Relaxed structures: LiMgPdSn

The amount of In in LiMgPdSn was varied, by putting it in place of one Mg atom in cells of 32 and 16 atoms. In each cell the atoms and the lattice relaxed.

LiMgPdSn (F-43m), relaxed in rev-vdW-DF2 (Quantum ESPRESSO):
{"group": "F-43m", "cell": {"a": 6.468}, "sites": [["Li", "4c", 0.25, 0.25, 0.25], ["Mg", "4b", 0, 0, 0.5], ["Pd", "4d", 0.25, 0.25, 0.75], ["Sn", "4a", 0, 0, 0]]}

In substituting for Mg in LiMgPdSn (F-43m), 12.5% In, relaxed in r2SCAN (VASP):
{"group": "F-43m", "cell": {"a": 12.947}, "sites": [["In", "4d", 0.25, 0.25, 0.75], ["Li", "16e", 0.1243, 0.1243, 0.1243], ["Li", "16e", 0.1251, 0.1251, 0.6251], ["Mg", "4c", 0.25, 0.25, 0.25], ["Mg", "24f", 0, 0, 0.2503], ["Pd", "16e", 0.1242, 0.1242, 0.3758], ["Pd", "16e", 0.125, 0.125, 0.875], ["Sn", "4a", 0, 0, 0], ["Sn", "4b", 0, 0, 0.5], ["Sn", "24g", 0.0035, 0.25, 0.25]]}

In substituting for Mg in LiMgPdSn (F-43m), 12.5% In, relaxed in PBEsol (VASP):
{"group": "F-43m", "cell": {"a": 12.888}, "sites": [["In", "4d", 0.25, 0.25, 0.75], ["Li", "16e", 0.1238, 0.1238, 0.1238], ["Li", "16e", 0.1253, 0.1253, 0.6253], ["Mg", "4c", 0.25, 0.25, 0.25], ["Mg", "24f", 0, 0, 0.2504], ["Pd", "16e", 0.1242, 0.1242, 0.3758], ["Pd", "16e", 0.1251, 0.1251, 0.8749], ["Sn", "4a", 0, 0, 0], ["Sn", "4b", 0, 0, 0.5], ["Sn", "24g", 0.0035, 0.25, 0.25]]}

In substituting for Mg in LiMgPdSn (F-43m), 25% In, relaxed in r2SCAN (VASP):
{"group": "P-43m", "cell": {"a": 6.497}, "sites": [["In", "1b", 0.5, 0.5, 0.5], ["Li", "4e", 0.2471, 0.2471, 0.2471], ["Mg", "3d", 0, 0, 0.5], ["Pd", "4e", 0.2467, 0.2467, 0.7533], ["Sn", "1a", 0, 0, 0], ["Sn", "3c", 0, 0.5, 0.5]]}

In substituting for Mg in LiMgPdSn (F-43m), 25% In, relaxed in PBEsol (VASP):
{"group": "P-43m", "cell": {"a": 6.464}, "sites": [["In", "1b", 0.5, 0.5, 0.5], ["Li", "4e", 0.2487, 0.2487, 0.2487], ["Mg", "3d", 0, 0, 0.5], ["Pd", "4e", 0.2471, 0.2471, 0.7529], ["Sn", "1a", 0, 0, 0], ["Sn", "3c", 0, 0.5, 0.5]]}

In substituting for Mg in LiMgPdSn (F-43m), 25% In, relaxed in rev-vdW-DF2 (Quantum ESPRESSO):
{"group": "P-43m", "cell": {"a": 6.51}, "sites": [["In", "1b", 0.5, 0.5, 0.5], ["Li", "4e", 0.2483, 0.2483, 0.2483], ["Mg", "3d", 0, 0, 0.5], ["Pd", "4e", 0.2456, 0.2456, 0.7544], ["Sn", "1a", 0, 0, 0], ["Sn", "3c", 0, 0.5, 0.5]]}
